Crystal record: Cd2LaTaN4 (I-4m2)

Cd2LaTaN4 was modelled from Mg2LaTaN4 (I-4m2; itself made from MgZrN2 by substitution) by replacing Mg by Ca, then replacing Ca by Cd.

Method
We optimised the atoms and lattice with plane-wave PBEsol in Quantum ESPRESSO, keeping the symmetry. For comparison we relaxed it with the machine-learned potential MACE-MPA-0.

Computing times, on virtual CPUs of a shared server
Method | k-points | One run
PBEsol (Quantum ESPRESSO) | 10×10×10 | 3.7 min on 8 CPUs
r2SCAN (VASP) | 10×10×10 | not given
MACE-MPA-0 | n/a | under 1 s on 1 CPU
One run is the wall time to compute the 8-atom cell from scratch, at fixed geometry with those k-points, plus any analysis of its bands, orbitals and charges, which differs between methods.

A machine-learned potential finds that this structure, once disturbed, distorts and gains at least 100 meV per atom. The density of states is a broadened average over interpolated bands, and can be 20% or more from the value at the Fermi level itself.

Structure
The crystal is tetragonal (I-4m2). Its primitive cell in POSCAR format:
Cd2LaTaN4
1.0
-2.2624 2.2624 5.4515
2.2624 -2.2624 5.4515
2.2624 2.2624 -5.4515
N Cd La Ta
4 2 1 1
Direct
0.5064 0.0064 0.5
0.187 0.187 0
0.9936 0.4936 0.5
0.813 0.813 0
0.5 0.5 0
0.25 0.75 0.5
0.75 0.25 0.5
0 0 0

Stability
At 0 K, MACE-MPA-0 finds it unstable, with imaginary vibration at the zone centre (down to 231i cm⁻¹).

Properties
Property | Method and value
Formation energy (eV/atom) | PBEsol gives −0.485, MACE-MPA-0 gives −0.472
Volume per atom (Å³) | PBEsol gives 13.95, MACE-MPA-0 gives 14.33
Density of states at E_F (states/eV per atom) | PBEsol gives 0.07

It has no band gap in PBEsol, and the states at the Fermi level are mainly N p and Ta d.